Computed properties of ZrTa5C6 (P2/m)

The starting structure is that of TaC (Fm-3m), with 1/6 of the Ta replaced by Zr in one ordered arrangement.

Method
We optimised the atoms and lattice with plane-wave PBEsol in VASP, keeping the symmetry. For comparison we relaxed it with the machine-learned potential PET-OMAD-S.

Computing times, on virtual CPUs of a shared server
Method | k-points | One run
PBEsol (VASP) | 5×9×4 | 4.4 min on 2 CPUs
PET-OMAD-S | n/a | under 1 s on 1 CPU
One run is the wall time to compute the 12-atom cell from scratch, at fixed geometry with those k-points, plus any analysis of its bands, orbitals and charges, which differs between methods.

The density of states is a broadened average over interpolated bands, and can be 20% or more from the value at the Fermi level itself. The formation energy's elemental references include diamond-cubic C.

Structure
The crystal is monoclinic (P2/m). Its primitive cell in extended XYZ format, in Å:
12
Lattice="0 5.48 0 3.1663 0 0 0 0.0067 -7.7562" pbc="T T T"
C 0 1.797 -6.407
C 0 3.689 -1.349
C 0 0.003 -3.878
C 1.583 4.606 -6.437
C 1.583 0.881 -1.319
C 1.583 2.743 -3.878
Zr 1.583 2.74 0
Ta 0 3.661 -5.161
Ta 0 0 0
Ta 0 1.825 -2.596
Ta 1.583 0.913 -5.141
Ta 1.583 4.574 -2.615

Properties
Property | PBEsol | PET-OMAD-S
Formation energy (eV/atom) | −0.731 | −0.760
Volume per atom (Å³) | 11.21 | 11.18
Bulk modulus (GPa) | n/a | 292
Density of states within 0.4 eV of E_F (states/eV per atom) | 0.31 | n/a

It has no band gap in PBEsol, and the states at the Fermi level are mainly Ta d.

Stability
At 0 K, PET-OMAD-S finds no imaginary vibration in a supercell of 48 atoms.